Relaxed structures: CuAlO2

Biaxial strain was applied to CuAlO2 in the (11-20) plane. Positive strain is tensile. The atoms and the rest of the lattice relaxed, so that the only stress is the imposed one.

CuAlO2 (P63/mmc), -2% biaxial strain in the (11-20) plane, relaxed in r2SCAN (VASP):
{"group": "Cmcm", "cell": {"a": 2.876, "b": 4.826, "c": 11.089}, "sites": [["Al", "4a", 0, 0, 0], ["Cu", "4c", 0, 0.333, 0.75], ["O", "8f", 0, 0.3339, 0.585]]}

CuAlO2 (P63/mmc), -2% biaxial strain in the (11-20) plane, relaxed in PBEsol (GPAW):
{"group": "Cmcm", "cell": {"a": 2.894, "b": 4.85, "c": 11.115}, "sites": [["Al", "4a", 0, 0, 0], ["Cu", "4c", 0, 0.3329, 0.75], ["O", "8f", 0, 0.3342, 0.5853]]}

CuAlO2 (P63/mmc), -1% biaxial strain in the (11-20) plane, relaxed in r2SCAN (VASP):
{"group": "Cmcm", "cell": {"a": 2.859, "b": 4.875, "c": 11.202}, "sites": [["Al", "4a", 0, 0, 0], ["Cu", "4c", 0, 0.3331, 0.75], ["O", "8f", 0, 0.3335, 0.585]]}

CuAlO2 (P63/mmc), -1% biaxial strain in the (11-20) plane, relaxed in PBEsol (GPAW):
{"group": "Cmcm", "cell": {"a": 2.875, "b": 4.899, "c": 11.228}, "sites": [["Al", "4a", 0, 0, 0], ["Cu", "4c", 0, 0.3331, 0.75], ["O", "8f", 0, 0.3337, 0.5854]]}

CuAlO2 (P63/mmc), +1% biaxial strain in the (11-20) plane, relaxed in r2SCAN (VASP):
{"group": "Cmcm", "cell": {"a": 2.828, "b": 4.973, "c": 11.428}, "sites": [["Al", "4a", 0, 0, 0], ["Cu", "4c", 0, 0.3339, 0.25], ["O", "8f", 0, 0.3334, 0.085]]}

CuAlO2 (P63/mmc), +1% biaxial strain in the (11-20) plane, relaxed in PBEsol (GPAW):
{"group": "Cmcm", "cell": {"a": 2.841, "b": 4.998, "c": 11.455}, "sites": [["Al", "4a", 0, 0, 0], ["Cu", "4c", 0, 0.3337, 0.25], ["O", "8f", 0, 0.3332, 0.0855]]}

CuAlO2 (P63/mmc), +2% biaxial strain in the (11-20) plane, relaxed in r2SCAN (VASP):
{"group": "Cmcm", "cell": {"a": 2.815, "b": 5.023, "c": 11.541}, "sites": [["Al", "4a", 0, 0, 0], ["Cu", "4c", 0, 0.3347, 0.25], ["O", "8f", 0, 0.3338, 0.085]]}

CuAlO2 (P63/mmc), +2% biaxial strain in the (11-20) plane, relaxed in PBEsol (GPAW):
{"group": "Cmcm", "cell": {"a": 2.827, "b": 5.048, "c": 11.569}, "sites": [["Al", "4a", 0, 0, 0], ["Cu", "4c", 0, 0.3343, 0.25], ["O", "8f", 0, 0.3333, 0.0855]]}

CuAlO2 (P63/mmc), +2% biaxial strain in the (11-20) plane, other dimensions held, relaxed in r2SCAN (VASP):
{"group": "Cmcm", "cell": {"a": 2.843, "b": 5.023, "c": 11.541}, "sites": [["Al", "4a", 0, 0, 0], ["Cu", "4c", 0, 0.3344, 0.25], ["O", "8f", 0, 0.3337, 0.0848]]}

CuAlO2 (P63/mmc), +2% biaxial strain in the (11-20) plane, other dimensions held, relaxed in PBEsol (GPAW):
{"group": "Cmcm", "cell": {"a": 2.857, "b": 5.048, "c": 11.569}, "sites": [["Al", "4a", 0, 0, 0], ["Cu", "4c", 0, 0.334, 0.25], ["O", "8f", 0, 0.3334, 0.0853]]}
